Relaxed structures: MgZnO2

In MgZnO2, one Zn atom in 8 (site 1 of 2) was replaced by Cu, Ga or In. All runs used one cell of 32 atoms, in which the atoms and the lattice relaxed.

Cu substituting for Zn (site 1 of 2) in MgZnO2 (P3m1), 1 in 8, spin-polarized, relaxed in PBEsol (VASP):
{"group": "P3m1", "cell": {"a": 6.524, "c": 10.279}, "sites": [["Cu", "1a", 0, 0, 0.7514], ["Mg", "1a", 0, 0, 0.2455], ["Mg", "1b", "1/3", "2/3", 0.9972], ["Mg", "3d", 0.3333, 0.1666, 0.9964], ["Mg", "3d", 0.5001, 0.0002, 0.2469], ["O", "1a", 0, 0, 0.4391], ["O", "1a", 0, 0, 0.9456], ["O", "1b", "1/3", "2/3", 0.19], ["O", "1b", "1/3", "2/3", 0.6927], ["O", "3d", 0.0002, 0.5001, 0.9435], ["O", "3d", 0.3338, 0.1669, 0.1895], ["O", "3d", 0.3339, 0.167, 0.6933], ["O", "3d", 0.5001, 0.0003, 0.4404], ["Zn", "1b", "1/3", "2/3", 0.499], ["Zn", "3d", 0.0003, 0.5001, 0.7509], ["Zn", "3d", 0.3323, 0.1662, 0.4998]]}

Ga substituting for Zn (site 1 of 2) in MgZnO2 (P3m1), 1 in 8, relaxed in PBEsol (VASP):
{"group": "P3m1", "cell": {"a": 6.535, "c": 10.352}, "sites": [["Ga", "1a", 0, 0, 0.7492], ["Mg", "1a", 0, 0, 0.2496], ["Mg", "1b", "1/3", "2/3", 0.9988], ["Mg", "3d", 0.0002, 0.5001, 0.247], ["Mg", "3d", 0.3354, 0.1677, 0.9978], ["O", "1a", 0, 0, 0.4413], ["O", "1a", 0, 0, 0.9333], ["O", "1b", "1/3", "2/3", 0.1896], ["O", "1b", "1/3", "2/3", 0.6922], ["O", "3d", 0.0003, 0.5002, 0.9442], ["O", "3d", 0.3203, 0.1602, 0.6962], ["O", "3d", 0.3315, 0.1657, 0.1883], ["O", "3d", 0.5004, 0.0007, 0.4396], ["Zn", "1b", "1/3", "2/3", 0.499], ["Zn", "3d", 0.0034, 0.5017, 0.7523], ["Zn", "3d", 0.3345, 0.1673, 0.4979]]}

In substituting for Zn (site 1 of 2) in MgZnO2 (P3m1), 1 in 8, relaxed in PBEsol (VASP):
{"group": "P3m1", "cell": {"a": 6.575, "c": 10.423}, "sites": [["In", "1a", 0, 0, 0.7446], ["Mg", "1a", 0, 0, 0.25], ["Mg", "1b", "1/3", "2/3", 0.9978], ["Mg", "3d", 0.0021, 0.5011, 0.247], ["Mg", "3d", 0.3367, 0.1683, 0.0024], ["O", "1a", 0, 0, 0.4428], ["O", "1a", 0, 0, 0.9494], ["O", "1b", "1/3", "2/3", 0.1879], ["O", "1b", "1/3", "2/3", 0.694], ["O", "3d", 0.0032, 0.5016, 0.4374], ["O", "3d", 0.3331, 0.1665, 0.1918], ["O", "3d", 0.3511, 0.1756, 0.6873], ["O", "3d", 0.5005, 0.0009, 0.9455], ["Zn", "1b", "1/3", "2/3", 0.501], ["Zn", "3d", 0.0029, 0.5015, 0.754], ["Zn", "3d", 0.3391, 0.1696, 0.493]]}
